Crystal record: Nb3Mo4 (R3m)

The starting structure is a calculated one from the Alexandria database (agm005533917).

We optimised the atoms and lattice with plane-wave r2SCAN in our DFT code, keeping the symmetry. For comparison we relaxed it with PBEsol (our DFT code).

Computing times, on virtual CPUs of a shared AMD EPYC server
Method | k-points | One run
r2SCAN (our DFT code) | 9×9×9 | 83 s on 1 CPU
PBEsol (our DFT code) | 9×9×9 | 55 s on 1 CPU
TM (VASP) | 9×9×9 | not given
MS2 (VASP) | 9×9×9 | not given
HSE06 (our DFT code) | 7×7×7 | 1.8 min on 6 CPUs
One run is the wall time to compute the 7-atom cell from scratch, at fixed geometry with those k-points, plus any analysis of its bands, orbitals and charges, which differs between methods.

The resistivity is only the part that phonons cause in a perfect, ordered crystal, by the Boltzmann equation with harmonic phonons and no thermal expansion. In tests, half of 74 compounds measured 1.1 to 2 times r2SCAN's value, or 1.2 to 2.1 times PBEsol's, in part from their defects. A quarter measured more, carbides often several times as much, and a few about a third less than was computed. The mean over directions is the inverse of the mean conductivity, and is near a polycrystal's value.

The crystal is trigonal (R3m). Its primitive cell in fractional coordinates:
a, b, c = 4.53, 4.53, 7.016 Å; α, β, γ = 90°, 108.83°, 120°
Nb 0.9998 0.9999 0.9998
Nb 0.7044 0.8522 0.5565
Nb 0.1429 0.5714 0.7143
Mo 0.4279 0.7139 0.1418
Mo 0.8507 0.4254 0.2761
Mo 0.5677 0.2838 0.8515
Mo 0.2832 0.1416 0.4249

Property | Method and value
Formation energy (eV/atom) | r2SCAN gives −0.103, PBEsol gives −0.101
Volume per atom (Å³) | r2SCAN gives 16.52, PBEsol gives 16.15
Resistivity from phonons at 300 K (mean over directions), in μΩ cm | r2SCAN gives 6.24, PBEsol gives 5.69
Bulk modulus (GPa) | PBEsol gives 239

It has no band gap in r2SCAN, and the states at the Fermi level are mainly Mo d and Nb d. It has none in HSE06 either.

At 0 K, r2SCAN finds no imaginary vibration in a supercell of 448 atoms.